Computed properties of Nb2Mo2SeTe7 (P3m1)

Nb2Mo2SeTe7 was modelled from W2Mo2SeTe7 (P3m1; itself made from MoTe2 by substitution) by replacing W by Nb.

The geometry is from rev-vdW-DF2 (VASP, 500 eV cutoff) under symmetry constraints. Single-point runs followed with the hybrid HSE06 (VASP).

Computing times, on virtual CPUs of a shared AMD EPYC server
Method | k-points | One run
rev-vdW-DF2 (VASP) | 11×11×1 | not given
HSEsol (VASP) | 6×6×1 | not given
HSE06 (VASP) | 10×10×1 | not given
PBEsol+DMFT (w2dynamics) | 10×10×1 | 20 min on 16 CPUs
One run is the wall time to compute the 12-atom cell from scratch, at fixed geometry with those k-points, plus any analysis of its bands, orbitals and charges, which differs between methods. HSE06 (VASP) takes its exact exchange from every second k-point along each axis. DMFT's k-points and times are for primitive cells, which can have fewer atoms, and one run covers its bands and all the iterations of its loop.

HSE06 tends to make a metal's bands too wide and its moments too large, so a GGA is often nearer to measurement. The density of states is a broadened average over interpolated bands, and can be 20% or more from the value at the Fermi level itself.

Trigonal, P3m1 (No. 156), with a = 3.567 Å, c = 27.559 Å
Se 1b (1/3, 2/3, 0.9396)
Mo 1b (1/3, 2/3, 0.1201), 1c (2/3, 1/3, 0.8827)
Te 1b (1/3, 2/3, 0.3043), 1c (2/3, 1/3, 0.0547), 1c (2/3, 1/3, 0.1854), 1b (1/3, 2/3, 0.4409), 1b (1/3, 2/3, 0.8165), 1c (2/3, 1/3, 0.5595), 1c (2/3, 1/3, 0.6961)
Nb 1c (2/3, 1/3, 0.3725), 1b (1/3, 2/3, 0.6277)

Property | rev-vdW-DF2 | HSE06
Formation energy (eV/atom) | −0.373 | n/a
Volume per atom (Å³) | 25.30 | n/a
Density of states within 0.4 eV of E_F (states/eV per atom) | 0.50 | 0.36

It has no band gap in rev-vdW-DF2, and the states at the Fermi level are mainly Nb d and Te p. It has none in HSE06 either. Dynamical mean-field theory (PBEsol+DMFT in w2dynamics; U = 3.2 eV and J = 0.53 eV on Mo d; U = 3 eV and J = 0.48 eV on Nb d; a static U of 3 eV on Se p and 2 eV on Te p) describes the paramagnet at 600 K. Such results depend on U and J, and some true Mott insulators stay metals. The paramagnet is a Fermi liquid. It has a mass enhancement of 1.1 and no large unscreened d moment.